Relaxed structures: AlB5N6

Hydrostatic pressure was applied to AlB5N6. The atoms and the lattice relaxed at each pressure.

AlB5N6 (Amm2), unstable to distortion according to a learned potential, relaxed in rev-vdW-DF2 (VASP):
{"group": "Amm2", "cell": {"a": 6.421, "b": 2.594, "c": 13.771}, "sites": [["Al", "2a", 0, 0, 0.3277], ["B", "2a", 0, 0, 0.0044], ["B", "2a", 0, 0, 0.6548], ["B", "2b", 0.5, 0, 0.2245], ["B", "2b", 0.5, 0, 0.5588], ["B", "2b", 0.5, 0, 0.893], ["N", "2a", 0, 0, 0.2025], ["N", "2a", 0, 0, 0.5533], ["N", "2a", 0, 0, 0.9042], ["N", "2b", 0.5, 0, 0.1144], ["N", "2b", 0.5, 0, 0.4479], ["N", "2b", 0.5, 0, 0.7811]]}

AlB5N6 (Amm2), at 1 GPa, relaxed in rev-vdW-DF2 (VASP):
{"group": "Amm2", "cell": {"a": 6.263, "b": 2.592, "c": 13.761}, "sites": [["Al", "2a", 0, 0, 0.3278], ["B", "2a", 0, 0, 0.0044], ["B", "2a", 0, 0, 0.6549], ["B", "2b", 0.5, 0, 0.2244], ["B", "2b", 0.5, 0, 0.5587], ["B", "2b", 0.5, 0, 0.893], ["N", "2a", 0, 0, 0.2026], ["N", "2a", 0, 0, 0.5534], ["N", "2a", 0, 0, 0.9044], ["N", "2b", 0.5, 0, 0.1143], ["N", "2b", 0.5, 0, 0.4479], ["N", "2b", 0.5, 0, 0.781]]}

AlB5N6 (Amm2), at 2 GPa, relaxed in rev-vdW-DF2 (VASP):
{"group": "Amm2", "cell": {"a": 6.138, "b": 2.589, "c": 13.75}, "sites": [["Al", "2a", 0, 0, 0.6722], ["B", "2a", 0, 0, 0.345], ["B", "2a", 0, 0, 0.9955], ["B", "2b", 0.5, 0, 0.107], ["B", "2b", 0.5, 0, 0.4414], ["B", "2b", 0.5, 0, 0.7758], ["N", "2a", 0, 0, 0.0956], ["N", "2a", 0, 0, 0.4466], ["N", "2a", 0, 0, 0.7974], ["N", "2b", 0.5, 0, 0.219], ["N", "2b", 0.5, 0, 0.5522], ["N", "2b", 0.5, 0, 0.8858]]}

AlB5N6 (Amm2), at 4 GPa, relaxed in rev-vdW-DF2 (VASP):
{"group": "Amm2", "cell": {"a": 5.945, "b": 2.584, "c": 13.731}, "sites": [["Al", "2a", 0, 0, 0.6722], ["B", "2a", 0, 0, 0.3449], ["B", "2a", 0, 0, 0.9954], ["B", "2b", 0.5, 0, 0.1069], ["B", "2b", 0.5, 0, 0.4415], ["B", "2b", 0.5, 0, 0.776], ["N", "2a", 0, 0, 0.0954], ["N", "2a", 0, 0, 0.4465], ["N", "2a", 0, 0, 0.7973], ["N", "2b", 0.5, 0, 0.2191], ["N", "2b", 0.5, 0, 0.5522], ["N", "2b", 0.5, 0, 0.8859]]}
